Relaxed structures: HfGeO4

In HfGeO4, every Hf atom was replaced by Ti or Zr. Each began in the structure of HfGeO4, and the atoms and the lattice relaxed within its symmetry.

TiGeO4 (I41/a), held on the lattice of HfGeO4, relaxed in r2SCAN:
{"group": "I4_1/a", "origin": 2, "cell": {"a": 4.854, "c": 10.52}, "sites": [["Ge", "4a", 0, 0.25, 0.125], ["O", "16f", 0.1943, 0.0231, 0.7991], ["Ti", "4b", 0, 0.25, 0.625]]}

TiGeO4 (I41/a), held on the lattice of HfGeO4, relaxed in PBEsol:
{"group": "I4_1/a", "origin": 2, "cell": {"a": 4.853, "c": 10.483}, "sites": [["Ge", "4a", 0, 0.25, 0.125], ["O", "16f", 0.1952, 0.0243, 0.7975], ["Ti", "4b", 0, 0.25, 0.625]]}
